Hexagonal TaTiPtAl3 from first principles

TaTiPtAl3 was built from Ta2PtAl3 (P63/mmc) by replacing 50% of the Ta by Ti in an ordered pattern.

Method
The geometry is from r2SCAN (VASP, 450 eV cutoff) under symmetry constraints. Single-point runs followed with the hybrid HSE06 (VASP). Values from PBEsol (VASP) and the machine-learned potential PET-OMat-S follow a separate relaxation.

Computing times, on virtual CPUs of a shared Intel Xeon server
Method | k-points | One run
r2SCAN (VASP) | 7×7×4 | not given
PBEsol (VASP) | 7×7×4 | not given
revTPSS (VASP) | 7×7×4 | not given
HSE06 (VASP) | 6×6×4 | not given
PET-OMat-S | n/a | under 1 s on 1 CPU
PBEsol+DMFT (w2dynamics) | 8×8×4 | 7.5 min on 8 CPUs
One run is the wall time to compute the 12-atom cell from scratch, at fixed geometry with those k-points, plus any analysis of its bands, orbitals and charges, which differs between methods. HSE06 (VASP) takes its exact exchange from every second k-point along each axis. DMFT's k-points and times are for primitive cells, which can have fewer atoms, and one run covers its bands and all the iterations of its loop.

Optical values are for the mean permittivity over polarisations, from direct transitions, broadened by 0.1 eV or more, and lack excitons, local fields and phonons. They have a k-mesh of their own (10×10×6), which can leave them a few per cent off. Free electrons have Gaussian fillings of 0.2 eV here, and an assumed damping of 0.1 eV. In tests on known metals, the reflectance of orange or red light was typically 5 points off, but up to 30 in coloured ones such as copper and gold. In tests on known crystals, the index and extinction at 193 nm were typically 0.1 off, and at times 0.6. HSE06 tends to make a metal's bands too wide and its moments too large, so a GGA is often nearer to measurement. The density of states is a broadened average over interpolated bands, and can be 20% or more from the value at the Fermi level itself.

Structure
Hexagonal, P63mc (No. 186), with a = 5.154 Å, c = 8.042 Å
Al 6c (0.3419, 0.1710, 0.249)
Ti 2b (1/3, 2/3, 0.072)
Ta 2b (1/3, 2/3, 0.429)
Pt 2a (0, 0, 0.000)

Properties
Property | Method and value
Formation energy (eV/atom) | r2SCAN gives −0.712, PBEsol gives −0.635, PET-OMat-S gives −0.623
Volume per atom (Å³) | r2SCAN gives 15.42, PBEsol gives 15.28, PET-OMat-S gives 15.66
Reflectance at 589 nm (%) | r2SCAN gives 53.0, PBEsol gives 54.0
Refractive index at 589 nm | r2SCAN gives 3.51, PBEsol gives 3.53
Extinction coefficient at 193 nm | r2SCAN gives 2.66, PBEsol gives 2.60
Bulk modulus (GPa) | PET-OMat-S gives 153
Density of states within 0.4 eV of E_F (states/eV per atom) | r2SCAN gives 0.64, HSE06 gives 0.50, PBEsol gives 0.69

It has no band gap in r2SCAN, and the states at the Fermi level are mainly Ti d and Ta d. It has none in HSE06 either. Dynamical mean-field theory (PBEsol+DMFT in w2dynamics; U = 3.7 eV and J = 0.57 eV on Ti d) describes the paramagnet at 600 K. Such results depend on U and J. The paramagnet is a Fermi liquid. It has a mass enhancement of 1.1 and no large unscreened d moment.

Stability
At 0 K, PET-OMat-S finds no imaginary vibration in a supercell of 48 atoms. Its r2SCAN energy of mixing from Ta2PtAl3 and Ti2PtAl3 in the P63/mmc structure is +30 meV/atom.